Computed properties of Cu2HgGeS4 (Ama2)

Cu2HgGeS4 was built from Cu2HgGeS4 (I-42m) by rearranging the Cu and Ge atoms into a pattern of space group Ama2.

Method
VASP relaxed the cell in r2SCAN, with PBE PAW potentials (S, Cu, Ge_d, Hg), a 500 eV cutoff, Gaussian smearing of 0.1 eV. A copy was also relaxed with PBEsol (VASP) and the machine-learned potential MACE-MPA-0.

Computing times, on virtual CPUs of a shared Intel Xeon server
Method | k-points | One run
r2SCAN (VASP) | 5×5×4 | not given
r2SCAN (GPAW) | 5×5×4 | 17 min on 8 CPUs
PBEsol (VASP) | 5×5×4 | not given
HSE06 (VASP) | 3×3×2 | not given
MACE-MPA-0 | n/a | under 1 s on 1 CPU
One run is the wall time to compute the 16-atom cell from scratch, at fixed geometry with those k-points, plus any analysis of its bands, orbitals and charges, which differs between methods.

The formation energy's elemental references include the S8 molecule. The density of states is a broadened average over interpolated bands, and can be 20% or more from the value at the Fermi level itself.

Properties
Method | Formation energy (eV/atom) | Volume per atom (Å³) | Density of states within 0.4 eV of E_F (states/eV per atom)
r2SCAN | −0.282 | 20.30 | 0.33
PBEsol | −0.245 | 19.84 | 0.34
MACE-MPA-0 | −0.203 | 20.81 | n/a

It has no band gap in r2SCAN, and the states at the Fermi level are mainly Cu d and S p.

Experiment
A sample of this composition has been made, with a cell that fits I-42m (quoted by Sarmadian et al., 2016).

Stability
At 0 K, MACE-MPA-0 finds it unstable, with imaginary vibration at the zone centre (down to 117i cm⁻¹). In r2SCAN another ordering, of space group Fmm2, lies 102 meV/atom lower.

Structure
{"space_group": "Ama2 (No. 40)", "abc_angstrom": [7.909, 7.613, 10.788], "angles": [90, 90, 90], "sites": [["S", "4b", 0.25, 0.472, 0.103], ["S", "4b", 0.25, 0.0159, 0.1193], ["S", "8c", 0.0213, 0.2511, 0.3825], ["Cu", "4a", 0, 0, 0.5049], ["Ge", "4a", 0, 0, 0.9996], ["Cu", "4b", 0.25, 0.2641, 0.252], ["Hg", "4b", 0.25, 0.2049, 0.756]]}